Magnetic moments of Ba3Gd2WO9 (Immm)

The starting structure is that of Ba3Dy2WO9 (Immm), with Dy replaced by Gd.

VASP relaxed the atoms and the lattice in PBE+U, with PBE PAW potentials (O, Ba_sv_GW, Gd, W_sv), a 520 eV cutoff, Gaussian smearing of 0.05 eV, U = 6.2 eV on W d, U = 6 eV on Gd f and 4×4×4 k-points along the computed cell's own vectors. The spins are collinear and spin–orbit coupling is left out, so no moment has an orbital part. An atom's moment is the part within a sphere round it, so the atoms' moments needn't add up to the cell's. In a test, a search of spin orders like the one below ended with antiparallel spins for three in four known antiferromagnets, and with parallel ones for seven in eight ferromagnets.

Computing times, on virtual CPUs of a shared server
Method | k-points | Work | Runs | Total CPU time
PBE+U (VASP) | 4×4×4 | 1 cell of 30 atoms, relaxed | 4 | 23 h
A total includes any relaxation, mostly from another method's geometry, and further runs for band edges, spin states, other properties or references, whose cells and meshes can differ.

A machine-learned potential finds that the relaxed structure, once disturbed, distorts and gains about 14 meV per atom or more. The PBE+U formation energy is against the pure elements, each relaxed by the same method but with no U on W. It includes the fitted corrections of Wang et al. (2021) that the Materials Project uses: −0.687 eV for each O and −4.438 eV for each W. In a test on known compounds, such values lay typically 0.05 eV per atom from measured enthalpies, and over 0.18 in one case of ten. It doesn't show whether the crystal is stable against other compounds.

Property | Method and value
Net spin moment of the 30-atom cell | PBE+U gives 28.00 μB
Formation energy | PBE+U gives −3.226 eV/atom
Volume | PBE+U gives 16.50 Å³ per atom

In PBE+U the state given has parallel spins, and a gap at the computed k-points. Its spins started with sizes of 7 μB on Gd and 0.6 μB on W. The crystal was first relaxed from a start with parallel spins, and two other patterns of signs were then tried at that geometry. The first state is the one given. The nearest other had antiparallel spins that don't cancel, with a net moment of 14.00 μB for this cell, and lay within 1 meV per atom of Gd of it, above or below. So small a difference leaves the true order open. The relaxation kept the symmetry of the atoms and their starting spins. Any distortions of under 0.02 Å were then averaged out.

The crystal is orthorhombic, Immm (No. 71), with a = 6.155 Å, b = 8.722 Å, c = 18.440 Å. These and the sites are of the conventional cell, and the computed one has 30 atoms.

Element | Site | Position | Spin moment in PBE+U (μB)
O | 4g | 0, 0.2469, 0 | −0.02
O | 8l | 0, 0.2736, 0.3320 | −0.01
O | 8m | 0.2509, 0, 0.4095 | −0.02
O | 8m | 0.2728, 0, 0.2388 | −0.01
O | 8m | 0.2751, 0, 0.0893 | −0.01
Ba | 4h | 0, 0.2372, 1/2 | 0.00
Ba | 8l | 0, 0.2620, 0.1600 | 0.00
Gd | 2a | 0, 0, 0 | 6.83
Gd | 4i | 0, 0, 0.3269 | 6.83
Gd | 2d | 0, 1/2, 0 | 6.83
W | 4j | 1/2, 0, 0.1648 | 0.00